Computed properties of In4AlAs2Sb3 (Cm)

The starting structure is that of InSb (F-43m), with 2/5 of the Sb replaced by As and 1/5 of the In replaced by Al in one ordered arrangement.

The geometry is from PBEsol (VASP, 450 eV cutoff) under symmetry constraints. Values from the machine-learned potential PET-MAD-S 1.6 follow a separate relaxation.

Computing times, on virtual CPUs of a shared server
Method | k-points | One run
PBEsol (VASP) | 5×5×5 | 5.8 min on 1 CPU
PET-MAD-S 1.6 | n/a | under 1 s on 1 CPU
One run is the wall time to compute the 10-atom cell from scratch, at fixed geometry with those k-points, plus any analysis of its bands, orbitals and charges, which differs between methods.

Monoclinic, Cm (No. 8), with a = 14.681 Å, b = 4.452 Å, c = 10.865 Å, β = 119.7°
Al 2a (0.8087, 0, 0.1986)
As 2a (0.9939, 0, 0.2565), 2a (0.5998, 0, 0.6458)
In 2a (0.0034, 0, 0.0195), 2a (0.5908, 0, 0.3965), 2a (0.1915, 0, 0.7886), 2a (0.4056, 0, 0.5972)
Sb 2a (0.7963, 0, 0.4356), 2a (0.4015, 0, 0.8525), 2a (0.2086, 0, 0.0591)

Al has 1 As at 2.47 and 3 Sb at 2.67 to 2.68 Å.

Method | Formation energy (eV/atom) | Volume per atom (Å³) | Bulk modulus (GPa) | Highest TO phonon at Γ (cm⁻¹)
PBEsol | −0.126 | 30.85 | 49 | 330
PET-MAD-S 1.6 | −0.296 | 31.04 | 49 | 331

It has no band gap in PBEsol.

At 0 K, PBEsol finds no imaginary vibration at the zone centre.